Relaxed structures from a DFT study of O on As's site in BAs (F-43m); O relaxed off the site

They can include metastable forms, forms that only their symmetry keeps from distorting, and reference structures, such as a clean host or a free molecule. Many lattices were held, and may come from another functional.

A supercell with the defect (31 As, 32 B and 1 O atoms, charge +1), relaxed in r2SCAN:
64
Lattice="0 9.573 0 -9.573 0 0 0 0 9.573" pbc="T T T"
B -2.381 2.376 0.006
B -9.562 4.799 0.01
B -2.374 7.194 0.005
B -4.776 9.564 0.001
B -9.323 0.003 0.249
O -8.375 0.629 1.196
As -3.589 1.189 1.196
As -5.968 3.603 1.212
As -1.21 3.603 1.18
As -8.375 5.99 1.196
As -3.589 5.999 1.196
As -6.005 8.371 1.165
As -1.172 8.371 1.228
B -7.428 0.003 2.144
B -4.797 2.376 2.387
B -7.189 4.799 2.383
B -2.42 4.796 2.419
B -0.025 7.146 2.419
B -4.803 7.194 2.388
B -2.401 9.564 2.391
B -0.208 2.59 2.602
As -6.085 1.186 3.486
As -1.216 1.17 3.61
As -8.359 3.603 3.604
As -3.609 3.579 3.591
As -5.986 5.99 3.585
As -1.215 5.973 3.609
As -8.407 8.371 3.566
As -3.603 8.378 3.588
B -4.831 0.003 4.741
B -7.185 2.376 4.775
B -2.412 2.408 4.806
B -4.791 4.791 4.781
B -0.025 4.796 4.814
B -7.184 7.194 4.768
B -2.402 7.189 4.796
B -9.57 9.564 4.795
As -8.375 1.189 5.983
As -3.589 1.184 5.983
As -5.981 3.579 5.963
As -1.197 3.579 6.003
As -8.375 5.999 5.983
As -3.589 5.981 5.983
As -5.984 8.378 5.968
As -1.194 8.378 5.997
B -2.347 0.003 7.225
B -9.566 2.376 7.191
B -4.766 2.408 7.16
B -7.153 4.796 7.152
B -2.387 4.791 7.185
B -9.567 7.194 7.197
B -4.775 7.189 7.169
B -7.18 9.564 7.17
As -5.962 1.17 8.356
As -8.391 3.603 8.362
As -3.569 3.579 8.375
As -5.963 5.973 8.357
As -1.191 5.99 8.38
As -8.344 8.371 8.399
As -3.574 8.378 8.378
As -1.092 1.186 8.479
B -6.969 2.589 9.363
B -4.758 4.796 9.547
B -7.152 7.146 9.547

A supercell with the defect (107 As, 108 B and 1 O atoms, charge +1), relaxed in r2SCAN:
216
Lattice="0 14.3596 0 -14.3596 0 0 0 0 14.3596" pbc="T T T"
B -4.782 -0.001 0.002
B -2.382 2.382 0.009
B -14.349 4.805 0.01
B -4.782 4.78 0.001
B -2.393 7.181 0.003
B -14.358 9.569 0.001
B -4.781 9.578 0.002
B -7.178 11.967 -0.001
B -2.376 11.974 0.009
B -9.567 14.35 0
B -14.109 0.002 0.25
O -13.163 0.625 1.197
As -8.379 1.193 1.192
As -3.588 1.193 1.202
As -10.759 3.606 1.21
As -5.983 3.586 1.197
As -1.208 3.606 1.183
As -13.163 6.002 1.197
As -8.369 5.988 1.198
As -3.597 5.988 1.196
As -10.766 8.378 1.195
As -5.983 8.381 1.197
As -1.201 8.378 1.199
As -13.163 10.76 1.197
As -8.383 10.774 1.192
As -3.584 10.774 1.202
As -10.795 13.152 1.165
As -5.983 13.163 1.197
As -1.172 13.152 1.228
B -12.216 0.002 2.143
B -7.184 -0.001 2.391
B -9.584 2.382 2.384
B -4.789 2.389 2.394
B -11.977 4.805 2.383
B -7.184 4.78 2.392
B -2.412 4.807 2.419
B -9.573 7.181 2.39
B -4.795 7.18 2.399
B -0.004 7.188 2.397
B -11.967 9.569 2.392
B -7.185 9.578 2.391
B -2.403 9.565 2.399
B -0.023 11.925 2.416
B -9.59 11.974 2.384
B -4.788 11.967 2.394
B -2.399 14.35 2.392
B -0.208 2.59 2.601
As -10.882 1.191 3.478
As -5.989 1.193 3.59
As -1.216 1.172 3.609
As -13.15 3.606 3.601
As -8.387 3.583 3.585
As -3.602 3.59 3.596
As -10.769 5.986 3.591
As -5.992 5.981 3.591
As -1.205 5.997 3.598
As -13.165 8.378 3.594
As -8.379 8.379 3.589
As -3.601 8.375 3.594
As -1.21 10.744 3.604
As -10.776 10.772 3.584
As -5.99 10.774 3.59
As -13.195 13.152 3.565
As -8.395 13.165 3.577
As -3.594 13.159 3.597
B -9.635 0.003 4.724
B -11.975 2.382 4.775
B -7.19 2.39 4.781
B -2.415 2.409 4.808
B -9.577 4.782 4.782
B -4.797 4.788 4.792
B -0.026 4.807 4.805
B -11.969 7.181 4.786
B -7.185 7.181 4.785
B -2.404 7.187 4.797
B -9.577 9.577 4.782
B -4.794 9.576 4.789
B -0.006 9.565 4.796
B -11.975 11.974 4.769
B -7.191 11.973 4.781
B -2.398 11.96 4.791
B 0.001 14.35 4.792
B -4.792 14.358 4.788
As -13.168 1.193 5.981
As -8.409 1.193 5.951
As -3.6 1.19 5.993
As -10.775 3.583 5.973
As -5.992 3.585 5.984
As -1.203 3.59 5.995
As -13.162 5.988 5.991
As -8.38 5.981 5.98
As -3.596 5.981 5.989
As -10.771 8.379 5.981
As -5.988 8.376 5.984
As -1.201 8.375 5.995
As -13.168 10.774 5.977
As -8.381 10.771 5.979
As -3.596 10.769 5.989
As -10.783 13.165 5.965
As -5.991 13.162 5.982
As -1.204 13.159 5.988
B -11.969 -0.001 7.175
B -7.194 0.001 7.165
B -9.579 2.39 7.169
B -4.791 2.396 7.184
B -0.001 2.389 7.182
B -11.968 4.78 7.175
B -7.182 4.787 7.177
B -2.399 4.788 7.19
B -9.574 7.181 7.174
B -4.789 7.182 7.182
B -0.006 7.18 7.188
B -11.968 9.578 7.174
B -7.182 9.576 7.177
B -2.396 9.576 7.187
B -9.578 11.973 7.168
B -4.79 11.969 7.183
B 0 11.967 7.181
B -2.395 14.358 7.186
As -10.77 1.193 8.371
As -5.983 1.193 8.377
As -1.197 1.193 8.382
As -13.163 3.586 8.377
As -8.376 3.585 8.368
As -3.591 3.585 8.385
As -10.769 5.981 8.368
As -5.983 5.981 8.377
As -1.197 5.981 8.385
As -13.163 8.381 8.377
As -8.376 8.376 8.372
As -3.591 8.376 8.381
As -10.77 10.774 8.37
As -5.983 10.769 8.377
As -1.196 10.774 8.383
As -13.163 13.163 8.377
As -8.378 13.162 8.369
As -3.589 13.162 8.384
B -14.357 -0.001 9.578
B -4.772 0.001 9.587
B -11.965 2.389 9.57
B -7.175 2.396 9.568
B -2.387 2.39 9.583
B -14.358 4.78 9.577
B -9.567 4.788 9.562
B -4.784 4.787 9.575
B -11.96 7.18 9.564
B -7.177 7.182 9.57
B -2.392 7.181 9.578
B -14.358 9.578 9.578
B -9.57 9.576 9.565
B -4.784 9.576 9.575
B -11.965 11.967 9.571
B -7.176 11.969 9.569
B -2.388 11.973 9.584
B -9.571 14.358 9.567
As -13.158 1.193 10.772
As -8.367 1.19 10.76
As -3.557 1.193 10.803
As -10.764 3.59 10.758
As -5.975 3.585 10.769
As -1.192 3.583 10.78
As -13.164 5.988 10.763
As -8.371 5.981 10.764
As -3.587 5.981 10.773
As -10.766 8.375 10.759
As -5.979 8.376 10.769
As -1.195 8.379 10.772
As -13.158 10.774 10.776
As -8.371 10.769 10.764
As -3.586 10.771 10.774
As -10.763 13.159 10.766
As -5.976 13.162 10.771
As -1.184 13.165 10.788
B -9.551 2.409 11.944
B -11.94 4.807 11.948
B -2.331 0.003 12.028
B -14.35 2.382 11.977
B -4.776 2.39 11.972
B -7.169 4.788 11.96
B -2.389 4.782 11.97
B -14.356 7.181 11.966
B -9.562 7.187 11.955
B -4.781 7.181 11.967
B -11.96 9.565 11.956
B -7.172 9.576 11.963
B -2.388 9.577 11.971
B -14.35 11.974 11.984
B -9.568 11.96 11.961
B -4.775 11.973 11.971
B -11.967 14.35 11.96
B -7.174 14.358 11.964
As -10.751 1.172 13.144
As -10.756 10.744 13.15
As -5.978 1.193 13.163
As -13.177 3.606 13.152
As -8.365 3.59 13.157
As -3.58 3.583 13.168
As -10.762 5.997 13.155
As -5.975 5.981 13.163
As -1.198 5.986 13.162
As -13.161 8.378 13.159
As -8.365 8.375 13.159
As -3.588 8.379 13.165
As -5.977 10.774 13.164
As -1.191 10.772 13.169
As -13.132 13.152 13.188
As -8.372 13.159 13.156
As -3.572 13.165 13.176
As -1.084 1.191 13.276
B -11.758 2.59 14.151
B -9.554 4.807 14.333
B -11.943 11.925 14.336
B -7.177 2.389 14.358
B -11.962 7.188 14.355
B -7.171 7.18 14.353
B -9.563 9.565 14.353

A supercell with the defect (31 As, 32 B and 1 O atoms, charge +1), relaxed in HSE06 with r2SCAN's correction to the forces for the k-mesh:
64
Lattice="0 9.5368 0 -9.5368 0 0 0 0 9.5368" pbc="T T T"
B -2.37 2.366 0.008
B -9.524 4.781 0.012
B -2.362 7.167 0.008
B -4.756 9.528 0.004
B -9.285 0.011 0.252
O -8.345 0.643 1.199
As -3.575 1.183 1.196
As -5.941 3.591 1.214
As -1.21 3.592 1.177
As -8.343 5.966 1.196
As -3.576 5.977 1.196
As -5.985 8.34 1.165
As -1.166 8.339 1.227
B -7.398 0.011 2.139
B -4.776 2.366 2.381
B -7.159 4.781 2.377
B -2.408 4.778 2.411
B -0.022 7.119 2.412
B -4.784 7.168 2.381
B -2.39 9.527 2.384
B -0.207 2.579 2.597
As -6.063 1.178 3.476
As -1.216 1.159 3.606
As -8.324 3.592 3.6
As -3.595 3.563 3.583
As -1.21 5.948 3.6
As -5.963 5.966 3.577
As -8.373 8.339 3.556
As -3.59 8.344 3.579
B -4.81 0.004 4.726
B -7.155 2.366 4.76
B -2.399 2.397 4.789
B -4.77 4.773 4.765
B -0.021 4.778 4.798
B -7.154 7.167 4.752
B -2.39 7.161 4.78
B -9.531 9.527 4.78
As -5.957 3.564 5.945
As -8.343 1.183 5.965
As -3.575 1.178 5.965
As -1.193 3.564 5.985
As -8.343 5.977 5.966
As -3.575 5.957 5.965
As -5.961 8.344 5.95
As -1.189 8.344 5.98
B -4.746 2.399 7.136
B -7.125 4.778 7.127
B -4.755 7.161 7.145
B -7.151 9.528 7.146
B -2.336 0.003 7.2
B -9.528 2.366 7.166
B -2.375 4.773 7.16
B -9.528 7.169 7.175
As -5.935 1.162 8.325
As -8.361 3.591 8.331
As -3.555 3.564 8.347
As -5.94 5.948 8.33
As -1.187 5.966 8.353
As -8.312 8.34 8.376
As -3.56 8.344 8.351
As -1.086 1.178 8.453
B -6.938 2.581 9.328
B -4.737 4.777 9.515
B -7.124 7.118 9.514

A supercell with the defect (31 As, 32 B and 1 O atoms, charge +1), relaxed in PBEsol with r2SCAN's correction to the forces for the k-mesh:
64
Lattice="0 9.5552 0 -9.5552 0 0 0 0 9.5552" pbc="T T T"
B -2.375 2.372 0.008
B -9.543 4.791 0.011
B -2.366 7.183 0.007
B -4.765 9.546 0.004
B -9.301 0.021 0.249
O -8.355 0.652 1.194
As -3.582 1.185 1.199
As -5.959 3.593 1.217
As -1.206 3.594 1.181
As -8.359 5.979 1.199
As -3.581 5.986 1.199
As -5.995 8.357 1.17
As -1.166 8.359 1.228
B -7.41 0.021 2.141
B -4.785 2.371 2.386
B -7.172 4.791 2.383
B -2.412 4.786 2.417
B -0.021 7.135 2.416
B -4.792 7.182 2.387
B -2.395 9.547 2.39
B -0.195 2.575 2.59
As -6.075 1.181 3.483
As -1.212 1.165 3.607
As -8.342 3.595 3.601
As -3.601 3.57 3.589
As -5.974 5.978 3.584
As -1.211 5.96 3.606
As -8.388 8.359 3.561
As -3.596 8.36 3.586
B -4.821 0.004 4.733
B -7.169 2.372 4.77
B -2.405 2.404 4.799
B -4.78 4.782 4.775
B -0.022 4.786 4.807
B -7.168 7.183 4.761
B -2.396 7.176 4.79
B -9.551 9.547 4.789
As -8.36 1.185 5.976
As -3.582 1.177 5.976
As -5.969 3.569 5.958
As -1.194 3.57 5.995
As -8.359 5.986 5.976
As -3.582 5.967 5.976
As -5.972 8.36 5.962
As -1.192 8.36 5.99
B -7.138 4.785 7.143
B -2.339 0.004 7.215
B -9.547 2.371 7.179
B -4.756 2.402 7.151
B -2.381 4.782 7.175
B -9.548 7.182 7.187
B -4.765 7.175 7.159
B -7.165 9.546 7.159
As -5.952 1.164 8.346
As -5.952 5.959 8.347
As -8.378 3.593 8.353
As -3.564 3.569 8.364
As -1.19 5.978 8.369
As -8.331 8.358 8.389
As -3.567 8.36 8.366
As -1.088 1.181 8.47
B -6.971 2.567 9.366
B -4.749 4.785 9.533
B -7.139 7.135 9.533
